Tetragonal Sr4Zn4BiAs3F4 from first principles

Sr4Zn4BiAs3F4 was modelled from SrZnBiF (P4/nmm) by replacing 75% of the Bi by As in an ordered pattern.

HSE06: hybrid DFT, gave the structure
r2SCAN: meta-GGA DFT, relaxed for itself
SevenNet-0: machine-learned potential, relaxed for itself

Computing times, on virtual CPUs of a shared Intel Xeon server
Method | k-points | One run
HSE06 | 4×4×4 | 2.2 min on 4 CPUs
r2SCAN | 4×4×4 | 2.3 min on 1 CPU
r2SCAN+D3(BJ) | 4×4×4 | 2.6 min on 2 CPUs
HISS | 2×2×2 | 1.9 min on 1 CPU
SevenNet-0 | n/a | under 1 s on 1 CPU
One run is the wall time to compute the 16-atom cell from scratch, at fixed geometry with those k-points, plus any analysis of its bands, orbitals and charges, which differs between methods.

Spin-orbit coupling is left out of the properties listed below, though the crystal holds Bi.

The crystal is tetragonal (I4mm). Its primitive cell in POSCAR format:
Sr4Zn4BiAs3F4
1.0
4.1856 -4.1856 0
4.1856 4.1856 0
-4.1856 0 9.3112
F Zn Sr As Bi
4 4 4 3 1
Direct
0.2461 0.2461 0.4956
0.7495 0.7495 0.4956
0.2461 0.7495 0.4956
0.7495 0.2461 0.4956
0.0125 0.0125 0.0088
0.4963 0.4963 0.0088
0.0125 0.4963 0.0088
0.4963 0.0125 0.0088
0.9216 0.9216 0.3432
0.4246 0.4246 0.3492
0.57 0.07 0.64
0.07 0.57 0.64
0.17 0.17 0.84
0.3369 0.8369 0.1738
0.8369 0.3369 0.1738
0.661 0.661 0.8221

At 0 K, PBEsol in a DFT program finds no imaginary vibration at the zone centre. Its HSE06 energy of mixing from SrZnBiF and SrZnAsF in the P4/nmm structure is +13 meV/atom.

Property | Method and value
Band gap (eV) | HSE06 gives 1.19, r2SCAN gives 0.78
Formation energy (eV/atom) | HSE06 gives −1.962, r2SCAN gives −2.040, SevenNet-0 gives −1.813
Volume per atom (Å³) | HSE06 gives 20.39, r2SCAN gives 20.11, SevenNet-0 gives 20.74
Bulk modulus (GPa) | SevenNet-0 gives 48

In HSE06 the gap is direct in this ordered cell. PBEsol in a DFT program disagrees on the band gap, giving 0.42 eV.